Computed properties of Ti2MoWS5Se3 (Pm)

This crystal was derived from Ti2Mo2S5Se3 (Cm; itself made from MoS2 by substitution) by making a 2 + 2 superlattice of Mo and W (100) planes (on the ordered crystal's own axes).

Method
The geometry is from r2SCAN+D3(BJ) (VASP, 450 eV cutoff) under symmetry constraints. Single-point runs followed with GAM (VASP). Values from rev-vdW-DF2 (Quantum ESPRESSO) follow a separate relaxation.

Computing times, on virtual CPUs of a shared Intel Xeon server
Method | k-points | One run
r2SCAN+D3(BJ) (VASP) | 9×5×1 | not given
r2SCAN+D3(BJ) (GPAW) | 9×5×1 | 15 min on 8 CPUs
rev-vdW-DF2 (Quantum ESPRESSO) | 9×5×1 | not given
GAM (VASP) | 9×5×1 | not given
One run is the wall time to compute the 24-atom cell from scratch, at fixed geometry with those k-points, plus any analysis of its bands, orbitals and charges, which differs between methods.

The formation energy's elemental references include the S8 molecule. GAM is a nonseparable gradient functional of the Minnesota family, made for molecules, including those with transition metals. The density of states is a broadened average over interpolated bands, and can be 20% or more from the value at the Fermi level itself.

Structure
The crystal is monoclinic (Pm). Its primitive cell in extended XYZ format, in Å:
24
Lattice="3.2737 0 0 0 5.7635 -0.0043 0 1.6455 24.4643" pbc="T T T"
S 0 1.771 10.679
S 1.637 2.596 22.92
S 1.637 2.809 7.621
S 0 3.635 19.893
S 1.637 2.819 4.551
S 0 3.637 16.801
S 1.637 4.659 10.618
S 0 5.494 22.89
S 0 5.692 4.633
S 1.637 6.507 16.897
Ti 0 1.952 6.079
Ti 1.637 2.787 18.344
Ti 0 3.795 12.12
Ti 1.637 4.581 24.358
Se 1.637 0.942 1.585
Se 0 1.764 13.78
Se 0 3.838 1.613
Se 1.637 4.663 13.852
Se 0 5.671 7.734
Se 1.637 6.495 19.99
W 1.637 6.516 12.12
W 0 5.469 18.341
Mo 0 7.389 24.382
Mo 1.637 4.677 6.079

Properties
Formation energy (eV/atom): r2SCAN+D3(BJ) gives −1.038, rev-vdW-DF2 gives −0.982
Volume per atom (Å³): r2SCAN+D3(BJ) gives 19.23, rev-vdW-DF2 gives 19.16
Density of states within 0.4 eV of E_F (states/eV per atom): r2SCAN+D3(BJ) gives 0.51, rev-vdW-DF2 gives 0.58, GAM gives 0.58

It has no band gap in r2SCAN+D3(BJ).